Crystal record: RhCo6Pt (P-6m2)

This crystal was modelled from IrCo6Pt (P-6m2) by replacing Ir by Rh.

PBEsol: plane-wave DFT (VASP), gave the structure
HSE06: hybrid DFT (our DFT code), at the PBEsol geometry

Computing times, on virtual CPUs of a shared AMD EPYC server
Method | k-points | One run
PBEsol (VASP) | 8×8×9 | not given
r2SCAN+rVV10 (our DFT code) | 8×8×9 | 2.4 min on 2 CPUs
HSE06 (our DFT code) | 7×7×7 | 98 s on 12 CPUs
HISS (our DFT code) | 7×7×7 | 77 s on 12 CPUs
PBEsol+DMFT (w2dynamics) | 12×12×12 | not given
One run is the wall time to compute the 8-atom cell from scratch, at fixed geometry with those k-points, plus any analysis of its bands, orbitals and charges, which differs between methods. DMFT's k-points and times are for primitive cells, which can have fewer atoms, and one run covers its bands and all the iterations of its loop.

The anisotropy is the energy with the spins across an axis, as a mean over such directions, less that with them along it. Here that axis is the crystal's main axis of symmetry. It is the spin-orbit part alone, with no dipolar or shape energy, for a perfectly ordered crystal at 0 K, from the magnetic force theorem on a finer k-mesh than the one listed (in the first method, 15×15×16). In tests on 17 metals, PBEsol gave the measured sign for 16, but came within a factor of two for only 10. HSE06 tends to make a metal's bands too wide and its moments too large, so a GGA is often nearer to measurement. The spins were started parallel, and another order may lie lower.

Property | PBEsol | HSE06
Formation energy (eV/atom) | −0.027 | n/a
Spin moment per atom (μB) | 1.40 | 1.67
Volume per atom (Å³) | 11.48 | n/a
Magnetocrystalline anisotropy (positive for an easy axis), in meV/atom | 0.053 | n/a

It has no band gap in PBEsol, and the states at the Fermi level are mainly Co d. It has none in HSE06 or HISS either. r2SCAN+rVV10 in our DFT code disagrees on the magnetocrystalline anisotropy (positive for an easy axis), giving 0.171 meV/atom. LDA in our DFT code disagrees on the magnetocrystalline anisotropy (positive for an easy axis), giving 0.115 meV/atom. Dynamical mean-field theory (PBEsol+DMFT in w2dynamics; U = 7.3 eV and J = 0.88 eV on Co d; U = 4.5 eV and J = 0.67 eV on Rh d) describes the paramagnet at 600 K. Such results depend on U and J. The paramagnet is a Fermi liquid. It has a mass enhancement of 2.1 and unscreened d moments of up to 0.8 μB.

At 0 K, PBEsol in our DFT code finds no imaginary vibration at the zone centre.

data_RhCo6Pt
_symmetry_space_group_name_H-M 'P-6m2'
_symmetry_Int_Tables_number 187
_cell_length_a 5.109
_cell_length_b 5.109
_cell_length_c 4.064
_cell_angle_alpha 90
_cell_angle_beta 90
_cell_angle_gamma 120
loop_
_atom_site_label
_atom_site_fract_x
_atom_site_fract_y
_atom_site_fract_z
Co1 0.1749 0.3497 0
Co2 0.0134 0.5067 0.5
Rh1 0.6667 0.3333 0
Pt1 0 0 0.5